Relaxed structures: SnGeO4

The amount of In in SnGeO4 was varied, by putting it in place of one Sn atom in cells of 36 and 24 atoms. In each cell the atoms and the lattice relaxed.

SnGeO4 (P21/c), relaxed in PBE (Quantum ESPRESSO):
{"group": "P2_1/c", "cell": {"a": 5.538, "b": 4.693, "c": 5.554, "beta": 112.52}, "sites": [["Ge", "2d", 0.5, 0, 0.5], ["O", "4e", 0.1661, 0.6707, 0.8686], ["O", "4e", 0.3615, 0.2063, 0.1712], ["Sn", "2a", 0, 0, 0]]}

In substituting for Sn in SnGeO4 (P21/c), 16.7% In, relaxed in PBE (Quantum ESPRESSO):
36
Lattice="5.5685 4.7138 0.0578 2.1722 -4.6884 -5.1114 -3.364 4.7016 -5.1911" pbc="T T T"
O 0.443 1.003 -9.387
O 1.654 3.334 -8.596
O 4.491 3.941 -8.332
Ge 0.491 0.036 -7.687
Sn 3.293 2.369 -7.694
O 2.084 0.82 -7.008
O 2.04 5.473 -7.022
O -0.599 1.355 -6.789
O 4.924 1.397 -6.806
O 0.561 -0.967 -6.017
O 0.538 3.72 -6.009
O 3.396 -1.522 -5.775
O -2.143 3.168 -5.793
O 3.409 3.164 -5.803
Ge -0.596 2.368 -5.154
Sn 2.188 0.026 -5.105
Ge 4.973 2.359 -5.091
Sn 2.189 4.701 -5.14
O 6.519 1.559 -4.452
O 0.981 6.249 -4.47
O 0.968 1.563 -4.441
O 3.839 1.007 -4.236
O 3.816 5.694 -4.228
O 4.976 3.372 -3.455
O -0.548 3.33 -3.439
O 2.336 -0.746 -3.222
O 2.293 3.907 -3.236
In 1.086 -2.344 -2.556
Sn 1.084 2.358 -2.551
Ge 3.886 4.691 -2.557
Ge 3.87 0.013 -2.527
O -0.114 0.786 -1.912
O 2.722 1.393 -1.649
O 3.934 3.724 -0.858
Sn 0 0 0
Ge 2.784 2.357 0.029

In substituting for Sn in SnGeO4 (P21/c), 25% In, spin-polarized, relaxed in PBE (Quantum ESPRESSO):
24
Lattice="3.3894 -0.0032 5.1929 -5.5542 4.6861 -0.0861 -5.584 -4.7208 -0.061" pbc="T T T"
Sn -5.569 -0.017 -0.074
Ge -2.792 -2.36 -0.03
Sn 0 0 0
Ge -2.777 2.343 -0.043
O -6.807 -3.186 0.549
O -6.784 1.526 0.584
O -3.949 -3.721 0.845
O -3.907 0.972 0.816
O -8.357 -1.373 1.56
O -2.738 -1.401 1.653
O -5.416 -0.772 1.82
O 0.097 -0.79 1.914
Ge -3.874 -0.019 2.523
Sn -1.097 -2.362 2.566
Ge 1.695 -0.002 2.596
In -1.082 2.341 2.553
O -7.846 0.752 3.132
O -2.333 0.734 3.226
O -5.011 1.363 3.393
O 0.609 1.336 3.485
O -3.842 -1.01 4.23
O -3.799 3.683 4.201
O -0.964 -1.564 4.462
O -0.942 3.148 4.497
